Monoclinic Sb3Se4Br from first principles

Sb3Se4Br was built from Bi3Se4Br (C2/m) by replacing Bi by Sb.

How was it computed?
Structure relaxed by PBEsol in the program VASP. Also run on that structure: the hybrid HSE06@PBE (GPAW). Relaxed separately: the machine-learned potential SevenNet-l3i5.

Computing times, on virtual CPUs of a shared server
Method | k-points | One run
PBEsol (VASP) | 6×6×2 | not given
HSE06@PBE (GPAW) | 4×4×1 | 10 min on 6 CPUs
SevenNet-l3i5 | n/a | under 1 s on 1 CPU
One run is the wall time to compute the 16-atom cell from scratch, at fixed geometry with those k-points, plus any analysis of its bands, orbitals and charges, which differs between methods.

The HSE06@PBE k-mesh misses a band edge, which was reached by a step of 0.09 eV along the PBEsol bands. The formation energy's elemental references include the Br2 molecule. In PBEsol, the conduction edge lies off the points of symmetry and was only roughly located, which at times puts the electron mass 10% or more off.

Where are the atoms?
data_Sb3Se4Br
_symmetry_space_group_name_H-M 'C2/m'
_symmetry_Int_Tables_number 12
_cell_length_a 20.127
_cell_length_b 3.961
_cell_length_c 11.711
_cell_angle_alpha 90
_cell_angle_beta 114.5
_cell_angle_gamma 90
loop_
_atom_site_label
_atom_site_fract_x
_atom_site_fract_y
_atom_site_fract_z
Se1 0.4158 0 0.5068
Se2 0.6888 0 0.0229
Se3 0.0754 0 0.7275
Se4 0.2545 0 0.6442
Br1 0.5404 0 0.1702
Sb1 0.911 0 0.0344
Sb2 0.3267 0 0.2609
Sb3 0.1512 0 0.4145

What does the calculation predict?
Band gap (eV): PBEsol gives 0.67, HSE06@PBE gives 1.23
Formation energy (eV/atom): PBEsol gives −0.355, SevenNet-l3i5 gives −0.338
Volume per atom (Å³): PBEsol gives 26.55, SevenNet-l3i5 gives 29.82
Harmonic-mean electron mass (m_e): PBEsol gives 0.240

In PBEsol the gap is nearly direct.

What is known of its stability?
At 0 K, SevenNet-l3i5 finds almost no stiffness against one strain.